Relaxed structures: Ta2MoAlN2

One point defect at a time was put into Ta2MoAlN2: N vacancy (next to 1 Al and 5 Ta); Al vacancy; Ta vacancy (site 2 of 2). The perfect cell has 48 atoms. Its lattice was held, and the atoms relaxed.

Ta2MoAlN2 (P4/nmm), relaxed in r2SCAN+D3(BJ):
{"group": "P4/nmm", "origin": 2, "cell": {"a": 3.061, "c": 15.421}, "sites": [["Al", "2c", 0.25, 0.25, 0.9527], ["Mo", "2c", 0.25, 0.25, 0.4513], ["N", "2c", 0.25, 0.25, 0.3085], ["N", "2c", 0.25, 0.25, 0.8118], ["Ta", "2c", 0.25, 0.25, 0.1587], ["Ta", "2c", 0.25, 0.25, 0.6688]]}

A neutral N vacancy (next to 1 Al and 5 Ta) in Ta2MoAlN2 (P4/nmm), 48-atom cell, relaxed in r2SCAN:
{"group": "I4mm", "cell": {"a": 6.139, "c": 31.022}, "sites": [["Al", "2a", 0, 0, 0.2765], ["Al", "2a", 0, 0, 0.7775], ["Al", "4b", 0, 0.5, 0.2763], ["Al", "8c", 0.2463, 0.2463, 0.7269], ["Mo", "2a", 0, 0, 0.0235], ["Mo", "2a", 0, 0, 0.5239], ["Mo", "4b", 0, 0.5, 0.0236], ["Mo", "8c", 0.2486, 0.2486, 0.4745], ["N", "2a", 0, 0, 0.095], ["N", "2a", 0, 0, 0.5949], ["N", "2a", 0, 0, 0.8435], ["N", "4b", 0, 0.5, 0.095], ["N", "4b", 0, 0.5, 0.3446], ["N", "8c", 0.2485, 0.2485, 0.9044], ["N", "8c", 0.2489, 0.2489, 0.1548], ["Ta", "2a", 0, 0, 0.1717], ["Ta", "2a", 0, 0, 0.4065], ["Ta", "2a", 0, 0, 0.6695], ["Ta", "2a", 0, 0, 0.9141], ["Ta", "4b", 0, 0.5, 0.1694], ["Ta", "4b", 0, 0.5, 0.416], ["Ta", "8c", 0.2457, 0.2457, 0.3329], ["Ta", "8c", 0.2488, 0.2488, 0.0835]]}

A neutral N vacancy (next to 1 Al and 5 Ta) in Ta2MoAlN2 (P4/nmm), 48-atom cell, relaxed in PBEsol:
{"group": "I4mm", "cell": {"a": 6.114, "c": 31.005}, "sites": [["Al", "2a", 0, 0, 0.2787], ["Al", "2a", 0, 0, 0.7767], ["Al", "4b", 0, 0.5, 0.277], ["Al", "8c", 0.25, 0.25, 0.226], ["Mo", "2a", 0, 0, 0.0237], ["Mo", "2a", 0, 0, 0.5239], ["Mo", "4b", 0, 0.5, 0.0236], ["Mo", "8c", 0.2485, 0.2485, 0.4747], ["N", "2a", 0, 0, 0.0945], ["N", "2a", 0, 0, 0.594], ["N", "2a", 0, 0, 0.8446], ["N", "4b", 0, 0.5, 0.0941], ["N", "4b", 0, 0.5, 0.3455], ["N", "8c", 0.249, 0.249, 0.9054], ["N", "8c", 0.25, 0.25, 0.154], ["Ta", "2a", 0, 0, 0.1691], ["Ta", "2a", 0, 0, 0.4072], ["Ta", "2a", 0, 0, 0.6686], ["Ta", "2a", 0, 0, 0.9144], ["Ta", "4b", 0, 0.5, 0.1678], ["Ta", "4b", 0, 0.5, 0.4161], ["Ta", "8c", 0.2481, 0.2481, 0.3344], ["Ta", "8c", 0.2495, 0.2495, 0.0834]]}

A neutral N vacancy (next to 1 Al and 5 Ta) in Ta2MoAlN2 (P4/nmm), 48-atom cell, relaxed in r2SCAN+D3(BJ):
{"group": "I4mm", "cell": {"a": 6.122, "c": 30.842}, "sites": [["Al", "2a", 0, 0, 0.2761], ["Al", "2a", 0, 0, 0.777], ["Al", "4b", 0, 0.5, 0.2759], ["Al", "8c", 0.2465, 0.2465, 0.7271], ["Mo", "2a", 0, 0, 0.0235], ["Mo", "2a", 0, 0, 0.5239], ["Mo", "4b", 0, 0.5, 0.0236], ["Mo", "8c", 0.2486, 0.2486, 0.4745], ["N", "2a", 0, 0, 0.0953], ["N", "2a", 0, 0, 0.5951], ["N", "2a", 0, 0, 0.8432], ["N", "4b", 0, 0.5, 0.0952], ["N", "4b", 0, 0.5, 0.3443], ["N", "8c", 0.2485, 0.2485, 0.9042], ["N", "8c", 0.2489, 0.2489, 0.1552], ["Ta", "2a", 0, 0, 0.1721], ["Ta", "2a", 0, 0, 0.4062], ["Ta", "2a", 0, 0, 0.67], ["Ta", "2a", 0, 0, 0.914], ["Ta", "4b", 0, 0.5, 0.1697], ["Ta", "4b", 0, 0.5, 0.4158], ["Ta", "8c", 0.2459, 0.2459, 0.3324], ["Ta", "8c", 0.2488, 0.2488, 0.0837]]}

A neutral Al vacancy in Ta2MoAlN2 (P4/nmm), 48-atom cell, relaxed in r2SCAN:
{"group": "I4mm", "cell": {"a": 6.139, "c": 31.022}, "sites": [["Al", "2a", 0, 0, 0.7693], ["Al", "4b", 0, 0.5, 0.2753], ["Al", "8c", 0.2246, 0.2246, 0.2305], ["Mo", "2a", 0, 0, 0.024], ["Mo", "2a", 0, 0, 0.5228], ["Mo", "4b", 0, 0.5, 0.0236], ["Mo", "8c", 0.2497, 0.2497, 0.9755], ["N", "2a", 0, 0, 0.0947], ["N", "2a", 0, 0, 0.3434], ["N", "2a", 0, 0, 0.5938], ["N", "2a", 0, 0, 0.8441], ["N", "4b", 0, 0.5, 0.095], ["N", "4b", 0, 0.5, 0.3434], ["N", "8c", 0.2454, 0.2454, 0.6557], ["N", "8c", 0.2499, 0.2499, 0.4043], ["Ta", "2a", 0, 0, 0.1667], ["Ta", "2a", 0, 0, 0.4148], ["Ta", "2a", 0, 0, 0.6763], ["Ta", "2a", 0, 0, 0.9148], ["Ta", "4b", 0, 0.5, 0.1714], ["Ta", "4b", 0, 0.5, 0.415], ["Ta", "8c", 0.2469, 0.2469, 0.5841], ["Ta", "8c", 0.2469, 0.2469, 0.3282]]}

A neutral Al vacancy in Ta2MoAlN2 (P4/nmm), 48-atom cell, relaxed in PBEsol:
{"group": "I4mm", "cell": {"a": 6.114, "c": 31.005}, "sites": [["Al", "2a", 0, 0, 0.7697], ["Al", "4b", 0, 0.5, 0.2759], ["Al", "8c", 0.2245, 0.2245, 0.2299], ["Mo", "2a", 0, 0, 0.024], ["Mo", "2a", 0, 0, 0.5228], ["Mo", "4b", 0, 0.5, 0.0236], ["Mo", "8c", 0.2498, 0.2498, 0.9755], ["N", "2a", 0, 0, 0.0938], ["N", "2a", 0, 0, 0.3439], ["N", "2a", 0, 0, 0.5931], ["N", "2a", 0, 0, 0.845], ["N", "4b", 0, 0.5, 0.0943], ["N", "4b", 0, 0.5, 0.3441], ["N", "8c", 0.2448, 0.2448, 0.6551], ["N", "8c", 0.2499, 0.2499, 0.4049], ["Ta", "2a", 0, 0, 0.1652], ["Ta", "2a", 0, 0, 0.4148], ["Ta", "2a", 0, 0, 0.6758], ["Ta", "2a", 0, 0, 0.915], ["Ta", "4b", 0, 0.5, 0.1699], ["Ta", "4b", 0, 0.5, 0.415], ["Ta", "8c", 0.247, 0.247, 0.5841], ["Ta", "8c", 0.2471, 0.2471, 0.3296]]}

A neutral Al vacancy in Ta2MoAlN2 (P4/nmm), 48-atom cell, relaxed in r2SCAN+D3(BJ):
{"group": "I4mm", "cell": {"a": 6.122, "c": 30.842}, "sites": [["Al", "2a", 0, 0, 0.7692], ["Al", "4b", 0, 0.5, 0.275], ["Al", "8c", 0.2243, 0.2243, 0.2307], ["Mo", "2a", 0, 0, 0.024], ["Mo", "2a", 0, 0, 0.523], ["Mo", "4b", 0, 0.5, 0.0237], ["Mo", "8c", 0.2497, 0.2497, 0.9754], ["N", "2a", 0, 0, 0.0948], ["N", "2a", 0, 0, 0.3431], ["N", "2a", 0, 0, 0.5942], ["N", "2a", 0, 0, 0.8436], ["N", "4b", 0, 0.5, 0.0953], ["N", "4b", 0, 0.5, 0.3432], ["N", "8c", 0.2455, 0.2455, 0.656], ["N", "8c", 0.2499, 0.2499, 0.404], ["Ta", "2a", 0, 0, 0.1668], ["Ta", "2a", 0, 0, 0.4146], ["Ta", "2a", 0, 0, 0.6763], ["Ta", "2a", 0, 0, 0.9147], ["Ta", "4b", 0, 0.5, 0.1718], ["Ta", "4b", 0, 0.5, 0.4148], ["Ta", "8c", 0.2467, 0.2467, 0.328], ["Ta", "8c", 0.2469, 0.2469, 0.5843]]}

A neutral Ta vacancy (site 2 of 2) in Ta2MoAlN2 (P4/nmm), 48-atom cell, relaxed in r2SCAN:
{"group": "I4mm", "cell": {"a": 6.139, "c": 31.022}, "sites": [["Al", "2a", 0, 0, 0.4853], ["Al", "2a", 0, 0, 0.9718], ["Al", "4b", 0, 0.5, 0.4793], ["Al", "8c", 0.2235, 0.2235, 0.0306], ["Mo", "2a", 0, 0, 0.2263], ["Mo", "2a", 0, 0, 0.7247], ["Mo", "4b", 0, 0.5, 0.2248], ["Mo", "8c", 0.2492, 0.2492, 0.7728], ["N", "2a", 0, 0, 0.1566], ["N", "2a", 0, 0, 0.4014], ["N", "2a", 0, 0, 0.6549], ["N", "2a", 0, 0, 0.9052], ["N", "4b", 0, 0.5, 0.1544], ["N", "4b", 0, 0.5, 0.404], ["N", "8c", 0.2403, 0.2403, 0.5933], ["N", "8c", 0.2497, 0.2497, 0.8442], ["Ta", "2a", 0, 0, 0.3323], ["Ta", "2a", 0, 0, 0.5764], ["Ta", "2a", 0, 0, 0.8335], ["Ta", "4b", 0, 0.5, 0.0829], ["Ta", "4b", 0, 0.5, 0.3331], ["Ta", "8c", 0.2438, 0.2438, 0.4192], ["Ta", "8c", 0.2462, 0.2462, 0.1633]]}

A neutral Ta vacancy (site 2 of 2) in Ta2MoAlN2 (P4/nmm), 48-atom cell, relaxed in PBEsol:
{"group": "I4mm", "cell": {"a": 6.114, "c": 31.005}, "sites": [["Al", "2a", 0, 0, 0.4847], ["Al", "2a", 0, 0, 0.9713], ["Al", "4b", 0, 0.5, 0.4778], ["Al", "8c", 0.2235, 0.2235, 0.0312], ["Mo", "2a", 0, 0, 0.2264], ["Mo", "2a", 0, 0, 0.7247], ["Mo", "4b", 0, 0.5, 0.225], ["Mo", "8c", 0.2491, 0.2491, 0.7729], ["N", "2a", 0, 0, 0.1573], ["N", "2a", 0, 0, 0.4012], ["N", "2a", 0, 0, 0.6553], ["N", "2a", 0, 0, 0.904], ["N", "4b", 0, 0.5, 0.1556], ["N", "4b", 0, 0.5, 0.4032], ["N", "8c", 0.2411, 0.2411, 0.5941], ["N", "8c", 0.2499, 0.2499, 0.8435], ["Ta", "2a", 0, 0, 0.3322], ["Ta", "2a", 0, 0, 0.5771], ["Ta", "2a", 0, 0, 0.8335], ["Ta", "4b", 0, 0.5, 0.0849], ["Ta", "4b", 0, 0.5, 0.333], ["Ta", "8c", 0.2444, 0.2444, 0.4177], ["Ta", "8c", 0.2466, 0.2466, 0.1635]]}

A neutral Ta vacancy (site 2 of 2) in Ta2MoAlN2 (P4/nmm), 48-atom cell, relaxed in r2SCAN+D3(BJ):
{"group": "I4mm", "cell": {"a": 6.122, "c": 30.842}, "sites": [["Al", "2a", 0, 0, 0.4852], ["Al", "2a", 0, 0, 0.972], ["Al", "4b", 0, 0.5, 0.4795], ["Al", "8c", 0.2235, 0.2235, 0.0302], ["Mo", "2a", 0, 0, 0.2262], ["Mo", "2a", 0, 0, 0.7247], ["Mo", "4b", 0, 0.5, 0.2248], ["Mo", "8c", 0.2492, 0.2492, 0.7729], ["N", "2a", 0, 0, 0.1562], ["N", "2a", 0, 0, 0.4018], ["N", "2a", 0, 0, 0.6546], ["N", "2a", 0, 0, 0.9055], ["N", "4b", 0, 0.5, 0.1542], ["N", "4b", 0, 0.5, 0.4043], ["N", "8c", 0.2409, 0.2409, 0.593], ["N", "8c", 0.2497, 0.2497, 0.8444], ["Ta", "2a", 0, 0, 0.3324], ["Ta", "2a", 0, 0, 0.5762], ["Ta", "2a", 0, 0, 0.8337], ["Ta", "4b", 0, 0.5, 0.0825], ["Ta", "4b", 0, 0.5, 0.3333], ["Ta", "8c", 0.2439, 0.2439, 0.4195], ["Ta", "8c", 0.2462, 0.2462, 0.1632]]}
